Relaxed structures: GaAl3PAs3

Biaxial strain was applied to GaAl3PAs3 in the (0001) plane. Positive strain is tensile. Indices refer to the conventional cell of the ordered crystal (R3m). The atoms and the rest of the lattice relaxed, so that the only stress is the imposed one.

GaAl3PAs3 (R3m), -2% biaxial strain in the (0001) plane, relaxed in PBE (VASP):
{"group": "R3m", "cell": {"a": 3.935, "c": 39.719}, "sites": [["Al", "3a", 0, 0, 0.0009], ["Al", "3a", 0, 0, 0.4984], ["Al", "3a", 0, 0, 0.7523], ["As", "3a", 0, 0, 0.0633], ["As", "3a", 0, 0, 0.3122], ["As", "3a", 0, 0, 0.5608], ["Ga", "3a", 0, 0, 0.2498], ["P", "3a", 0, 0, 0.8124]]}

GaAl3PAs3 (R3m), -1% biaxial strain in the (0001) plane, relaxed in PBE (VASP):
{"group": "R3m", "cell": {"a": 3.975, "c": 39.521}, "sites": [["Al", "3a", 0, 0, 0.0008], ["Al", "3a", 0, 0, 0.4982], ["Al", "3a", 0, 0, 0.7521], ["As", "3a", 0, 0, 0.0635], ["As", "3a", 0, 0, 0.3124], ["As", "3a", 0, 0, 0.5609], ["Ga", "3a", 0, 0, 0.2496], ["P", "3a", 0, 0, 0.8125]]}

GaAl3PAs3 (R3m), +1% biaxial strain in the (0001) plane, relaxed in PBE (VASP):
{"group": "R3m", "cell": {"a": 4.056, "c": 39.148}, "sites": [["Al", "3a", 0, 0, 0.0004], ["Al", "3a", 0, 0, 0.4978], ["Al", "3a", 0, 0, 0.7517], ["As", "3a", 0, 0, 0.0639], ["As", "3a", 0, 0, 0.3129], ["As", "3a", 0, 0, 0.5612], ["Ga", "3a", 0, 0, 0.2493], ["P", "3a", 0, 0, 0.8128]]}

GaAl3PAs3 (R3m), +2% biaxial strain in the (0001) plane, relaxed in PBE (VASP):
{"group": "R3m", "cell": {"a": 4.096, "c": 38.972}, "sites": [["Al", "3a", 0, 0, 0.2484], ["Al", "3a", 0, 0, 0.5023], ["Al", "3a", 0, 0, 0.9997], ["As", "3a", 0, 0, 0.4387], ["As", "3a", 0, 0, 0.6869], ["As", "3a", 0, 0, 0.936], ["Ga", "3a", 0, 0, 0.7509], ["P", "3a", 0, 0, 0.1871]]}

GaAl3PAs3 (R3m), +2% biaxial strain in the (0001) plane, other dimensions held, relaxed in PBE (VASP):
{"group": "R3m", "cell": {"a": 4.096, "c": 39.33}, "sites": [["Al", "3a", 0, 0, 0.2483], ["Al", "3a", 0, 0, 0.5022], ["Al", "3a", 0, 0, 0.9996], ["As", "3a", 0, 0, 0.4388], ["As", "3a", 0, 0, 0.687], ["As", "3a", 0, 0, 0.9361], ["Ga", "3a", 0, 0, 0.7508], ["P", "3a", 0, 0, 0.1872]]}
